Relaxed structures: SnS2

In SnS2, a fraction x of the S atoms was replaced by Se. Every composition used one cell of 12 atoms with 8 of these sites, and the atoms and the lattice relaxed.

SnS2 (Fd-3m), relaxed in rev-vdW-DF2 (VASP):
{"group": "Fd-3m", "origin": 2, "cell": {"a": 10.408}, "sites": [["S", "32e", 0.001, 0.001, 0.249], ["Sn", "16c", 0, 0, 0]]}

Sn2SeS3 (R-3m), relaxed in HSE06 (our DFT code):
{"group": "R-3m", "cell": {"a": 7.518, "c": 17.996}, "sites": [["S", "18h", 0.0164, 0.5082, 0.2519], ["Se", "6c", 0, 0, 0.2452], ["Sn", "3b", 0, 0, 0.5], ["Sn", "9e", 0, 0.5, 0]]}

Sn2SeS3 (R-3m), relaxed in rev-vdW-DF2 (VASP):
{"group": "R-3m", "cell": {"a": 7.504, "c": 17.979}, "sites": [["S", "18h", 0.0087, 0.5044, 0.251], ["Se", "6c", 0, 0, 0.2422], ["Sn", "3b", 0, 0, 0.5], ["Sn", "9e", 0, 0.5, 0]]}

Sn2SeS3 (R-3m), relaxed in mBEEF (VASP):
{"group": "R-3m", "cell": {"a": 7.554, "c": 18.152}, "sites": [["S", "18h", 0.018, 0.509, 0.2522], ["Se", "6c", 0, 0, 0.2466], ["Sn", "3b", 0, 0, 0.5], ["Sn", "9e", 0, 0.5, 0]]}

Sn4Se5S3 (Cm), relaxed in HSE06 (our DFT code):
{"group": "Cm", "cell": {"a": 13.118, "b": 7.516, "c": 7.69, "beta": 125.27}, "sites": [["S", "2a", 0.1169, 0.5, 0.8465], ["S", "2a", 0.1183, 0.5, 0.3842], ["S", "2a", 0.1346, 0, 0.4025], ["Se", "2a", 0.1253, 0, 0.8738], ["Se", "4b", 0.3738, 0.2526, 0.3722], ["Se", "4b", 0.3773, 0.2519, 0.8756], ["Sn", "2a", 0.3756, 0, 0.6237], ["Sn", "2a", 0.377, 0, 0.1267], ["Sn", "4b", 0.125, 0.2514, 0.6235]]}

Sn4Se5S3 (Cm), relaxed in rev-vdW-DF2 (VASP):
{"group": "Cm", "cell": {"a": 13.093, "b": 7.512, "c": 7.677, "beta": 125.34}, "sites": [["S", "2a", 0.12, 0.5, 0.8551], ["S", "2a", 0.1214, 0.5, 0.382], ["S", "2a", 0.1314, 0, 0.3936], ["Se", "2a", 0.1221, 0, 0.8768], ["Se", "4b", 0.3703, 0.2583, 0.3684], ["Se", "4b", 0.3808, 0.2576, 0.8791], ["Sn", "2a", 0.3756, 0, 0.6235], ["Sn", "2a", 0.3771, 0, 0.1266], ["Sn", "4b", 0.1251, 0.2512, 0.6236]]}

Sn4Se5S3 (Cm), relaxed in mBEEF (VASP):
{"group": "Cm", "cell": {"a": 13.19, "b": 7.566, "c": 7.723, "beta": 125.28}, "sites": [["S", "2a", 0.1167, 0.5, 0.8448], ["S", "2a", 0.1176, 0.5, 0.3843], ["S", "2a", 0.1353, 0, 0.4033], ["Se", "2a", 0.1261, 0, 0.8728], ["Se", "4b", 0.3747, 0.2508, 0.3734], ["Se", "4b", 0.3763, 0.2496, 0.875], ["Sn", "2a", 0.3759, 0, 0.6247], ["Sn", "2a", 0.3766, 0, 0.1275], ["Sn", "4b", 0.1248, 0.2507, 0.6229]]}

Sn4Se7S (R3m), relaxed in HSE06 (our DFT code):
{"group": "R3m", "cell": {"a": 7.65, "c": 18.955}, "sites": [["S", "3a", 0, 0, 0.1346], ["Se", "3a", 0, 0, 0.6223], ["Se", "9b", 0.0025, 0.5013, 0.1246], ["Se", "9b", 0.1676, 0.3351, 0.9573], ["Sn", "3a", 0, 0, 0.3742], ["Sn", "9b", 0.0022, 0.5011, 0.8744]]}

Sn4Se7S (R3m), relaxed in r2SCAN (our DFT code):
{"group": "R3m", "cell": {"a": 7.662, "c": 18.974}, "sites": [["S", "3a", 0, 0, 0.1338], ["Se", "3a", 0, 0, 0.623], ["Se", "9b", 0.0001, 0.5, 0.6243], ["Se", "9b", 0.0006, 0.5003, 0.1243], ["Sn", "3a", 0, 0, 0.3742], ["Sn", "9b", 0.0022, 0.5011, 0.8744]]}

Sn4Se7S (R3m), relaxed in rev-vdW-DF2 (VASP):
{"group": "R3m", "cell": {"a": 7.638, "c": 18.912}, "sites": [["S", "3a", 0, 0, 0.1318], ["Se", "3a", 0, 0, 0.6255], ["Se", "9b", 0.0064, 0.5032, 0.625], ["Se", "9b", 0.1695, 0.339, 0.4568], ["Sn", "3a", 0, 0, 0.3741], ["Sn", "9b", 0.002, 0.501, 0.8744]]}

Sn4Se7S (R3m), relaxed in mBEEF (VASP):
{"group": "R3m", "cell": {"a": 7.693, "c": 19.079}, "sites": [["S", "3a", 0, 0, 0.1353], ["Se", "3a", 0, 0, 0.6214], ["Se", "9b", 0.0052, 0.5026, 0.1251], ["Se", "9b", 0.1688, 0.3377, 0.9572], ["Sn", "3a", 0, 0, 0.3738], ["Sn", "9b", 0.0021, 0.5011, 0.8743]]}

SnSe2 (Fd-3m), relaxed in HSE06 (our DFT code):
{"group": "Fd-3m", "origin": 2, "cell": {"a": 10.921}, "sites": [["Se", "32e", 0.0019, 0.0019, 0.2481], ["Sn", "16c", 0, 0, 0]]}

SnSe2 (Fd-3m), relaxed in rev-vdW-DF2 (VASP):
{"group": "Fd-3m", "origin": 2, "cell": {"a": 10.9}, "sites": [["Se", "32e", 0.0012, 0.0012, 0.7488], ["Sn", "16c", 0, 0, 0]]}

SnSe2 (Fd-3m), relaxed in mBEEF (VASP):
{"group": "Fd-3m", "origin": 2, "cell": {"a": 10.986}, "sites": [["Se", "32e", 0.0029, 0.0029, 0.2471], ["Sn", "16c", 0, 0, 0]]}
